CaZn2O3 (P3m1)

This crystal was derived from MgZn2O3 (P3m1; itself made from ZnO by substitution) by replacing Mg by Ca.

The geometry is from PBE (VASP, 520 eV cutoff) under symmetry constraints. Single-point runs followed with the hybrid HSE06@PBE (GPAW). Values from the machine-learned potential SevenNet-0 follow a separate relaxation.

Computing times, on virtual CPUs of a shared server
Method | k-points | One run
PBE (VASP) | 11×11×2 | not given
HSE06@PBE (GPAW) | 6×6×1 | 4.7 min on 4 CPUs
SevenNet-0 | n/a | under 1 s on 1 CPU
One run is the wall time to compute the 12-atom cell from scratch, at fixed geometry with those k-points, plus any analysis of its bands, orbitals and charges, which differs between methods.

The crystal is trigonal, P3m1 (No. 156), with a = 3.451 Å, c = 16.470 Å. Its sites are O 1c (2/3, 1/3, 0.7248), 1b (1/3, 2/3, 0.8781), 1c (2/3, 1/3, 0.3792), 1b (1/3, 2/3, 0.5348), 1c (2/3, 1/3, 0.0324), 1b (1/3, 2/3, 0.1892); Ca 1b (1/3, 2/3, 0.6747), 1b (1/3, 2/3, 0.3293); Zn 1c (2/3, 1/3, 0.8450), 1b (1/3, 2/3, 0.9995), 1c (2/3, 1/3, 0.4991), 1c (2/3, 1/3, 0.1534). Ca has 4 O at 2.16 to 2.31 Å; Zn has 4 O at 1.97 to 2.08 Å.

Property | Method and value
Band gap (eV) | PBE gives 1.14, HSE06@PBE gives 2.75
Formation energy (eV/atom) | PBE gives −1.834, SevenNet-0 gives −1.864
Volume per atom (Å³) | PBE gives 14.16, SevenNet-0 gives 14.19
Bulk modulus (GPa) | SevenNet-0 gives 98
Harmonic-mean electron mass (m_e) | PBE gives 0.247
Harmonic-mean hole mass (m_e) | PBE gives 1.08

In PBE the gap is direct; the valence edge is mainly O p and Zn d; the conduction edge is mainly Zn s and O s.

At 0 K, SevenNet-0 finds no imaginary vibration in a supercell of 48 atoms.